Crystal record: Cs4K3RbTe4 (P-43m)

Cs4K3RbTe4 was built from CsRbTe (F-43m) by replacing 75% of the Rb by K in an ordered pattern.

How was it computed?
We optimised the atoms and lattice with plane-wave r2SCAN in our DFT code, keeping the symmetry. We then ran G0W0@HSE06 (VASP) on the result. For comparison we relaxed it with PBEsol (our DFT code).

Computing times, on virtual CPUs of a shared Intel Xeon server
Method | k-points | One run
r2SCAN (our DFT code) | 3×3×3 | 94 s on 1 CPU
PBEsol (our DFT code) | 3×3×3 | 62 s on 1 CPU
HSE06 (VASP) | 2×2×2 | not given
B3PW91 (VASP) | 2×2×2 | not given
G0W0@HSE06 (VASP) | 1×1×1 | not given
evGW@r2SCAN (VASP) | 1×1×1 | not given
One run is the wall time to compute the 12-atom cell from scratch, at fixed geometry with those k-points, plus any analysis of its bands, orbitals and charges, which differs between methods.

The G0W0@HSE06 gap is rough, as its basis and k-mesh aren't fully converged. Spin-orbit coupling is left out of the properties listed below, though the crystal holds Te.

Where are the atoms?
data_Cs4K3RbTe4
_symmetry_space_group_name_H-M 'P-43m'
_symmetry_Int_Tables_number 215
_cell_length_a 8.671
_cell_length_b 8.671
_cell_length_c 8.671
_cell_angle_alpha 90
_cell_angle_beta 90
_cell_angle_gamma 90
loop_
_atom_site_label
_atom_site_fract_x
_atom_site_fract_y
_atom_site_fract_z
K1 0 0.5 0.5
Rb1 0 0 0
Te1 0.2522 0.2522 0.7478
Cs1 0 0 0.5
Cs2 0.5 0.5 0.5

What does the calculation predict?
Property | r2SCAN | G0W0@HSE06 | PBEsol
Band gap (eV) | 2.23 | 3.40 | 1.87
Formation energy (eV/atom) | −1.203 | n/a | −0.994
Volume per atom (Å³) | 54.33 | n/a | 51.70
Mean static permittivity | 6.1 | n/a | 6.5
Bulk modulus (GPa) | n/a | n/a | 12
Harmonic-mean electron mass (m_e) | 0.330 | n/a | 0.310

In r2SCAN the gap is direct in this ordered cell; the valence edge is mainly Te p. evGW@r2SCAN tends to overestimate gaps. The self-consistent evGW@r2SCAN in the program VASP gives a band gap of 3.69 eV.

What is known of its stability?
At 0 K, r2SCAN finds no imaginary vibration at the zone centre.